Computed properties of InGaAl5N7 (R3m)

This crystal was modelled from InGaAl5P7 (R3m; itself made from AlP by substitution) by replacing P by N.

Method
We optimised the atoms and lattice with plane-wave HSE06 in our DFT code, keeping the symmetry. We then ran r2SCAN+SOC (our DFT code) on the result. For comparison we relaxed it with r2SCAN (our DFT code).

Computing times, on virtual CPUs of a shared AMD EPYC server
Method | k-points | One run
HSE06 (our DFT code) | 5×5×5 | 73 s on 2 CPUs
r2SCAN (our DFT code) | 8×8×8 | 1.8 min on 1 CPU
mTASK (VASP) | 8×8×8 | not given
r2SCAN+SOC (our DFT code) | 8×8×8 | 1.8 min on 2 CPUs
DD-r2SCANH (our DFT code) | 4×4×4 | 63 s on 2 CPUs
One run is the wall time to compute the 14-atom cell from scratch, at fixed geometry with those k-points, plus any analysis of its bands, orbitals and charges, which differs between methods. One run of DD-r2SCANH (our DFT code) leaves out the run for its permittivity. Semilocal runs correct the energies, forces and stresses of HSE06 (our DFT code) for a coarse k-mesh, and a single run's time leaves them out.

The HSE06 k-mesh is coarse, which can put its gap about 0.05 eV off.

Structure
The crystal is trigonal (R3m). Its primitive cell in extended XYZ format, in Å:
14
Lattice="-1.5787 2.7344 0 -1.5787 -2.7344 0 1.5787 -0.9115 18.1782" pbc="T T T"
Al 0 0 0.184
Al 0 -1.823 12.795
Al -1.579 -0.911 10.296
Al 0 0 7.793
Al -1.579 -0.911 2.684
N 0 0 17.77
N 0 -1.823 14.652
N -1.579 -0.911 12.184
N 0 0 9.68
N -1.579 0.911 7.19
N -1.579 -0.911 4.562
N 0 0 2.073
Ga -1.579 0.911 5.239
In 0 0 15.602

Properties
Band gap (eV): HSE06 gives 2.60, r2SCAN gives 1.77, r2SCAN+SOC gives 1.84
Formation energy (eV/atom): HSE06 gives −1.065, r2SCAN gives −1.194
Volume per atom (Å³): HSE06 gives 11.21, r2SCAN gives 11.25
Bulk modulus (GPa): HSE06 gives 197, r2SCAN gives 195

In HSE06 the gap is direct. The hybrid DD-r2SCANH in our DFT code disagrees on the band gap, giving 3.31 eV.

Stability
At 0 K, PBEsol in our DFT code finds no imaginary vibration at the zone centre.